Relaxed structures: PdCrO2

A uniaxial stress strained PdCrO2 along [010]. Positive strain is tensile. Indices refer to the conventional cell of the ordered crystal (C2/m). The atoms and the rest of the lattice relaxed, so that the only stress is the imposed one.

PdCrO2 (C2/m), -3% uniaxial strain along [010], spin-polarized, relaxed in PBE (VASP):
{"group": "C2/m", "cell": {"a": 5.045, "b": 2.887, "c": 6.363, "beta": 105.01}, "sites": [["Cr", "2d", 0, 0.5, 0.5], ["O", "4i", 0.1098, 0, 0.3302], ["Pd", "2a", 0, 0, 0]]}

PdCrO2 (C2/m), -1.5% uniaxial strain along [010], spin-polarized, relaxed in PBE (VASP):
{"group": "C2/m", "cell": {"a": 5.023, "b": 2.932, "c": 6.341, "beta": 104.87}, "sites": [["Cr", "2d", 0, 0.5, 0.5], ["O", "4i", 0.1086, 0, 0.331], ["Pd", "2a", 0, 0, 0]]}

PdCrO2 (C2/m), +1.5% uniaxial strain along [010], spin-polarized, relaxed in PBE (VASP):
{"group": "C2/m", "cell": {"a": 4.979, "b": 3.021, "c": 6.298, "beta": 104.62}, "sites": [["Cr", "2d", 0, 0.5, 0.5], ["O", "4i", 0.1062, 0, 0.3325], ["Pd", "2a", 0, 0, 0]]}

PdCrO2 (C2/m), +3% uniaxial strain along [010], spin-polarized, relaxed in PBE (VASP):
{"group": "C2/m", "cell": {"a": 4.959, "b": 3.066, "c": 6.278, "beta": 104.52}, "sites": [["Cr", "2d", 0, 0.5, 0.5], ["O", "4i", 0.105, 0, 0.3332], ["Pd", "2a", 0, 0, 0]]}

PdCrO2 (C2/m), +3% uniaxial strain along [010], other dimensions held, spin-polarized, relaxed in PBE (VASP):
{"group": "C2/m", "cell": {"a": 5.001, "b": 3.066, "c": 6.319, "beta": 104.74}, "sites": [["Cr", "2d", 0, 0.5, 0.5], ["O", "4i", 0.1056, 0, 0.3336], ["Pd", "2a", 0, 0, 0]]}
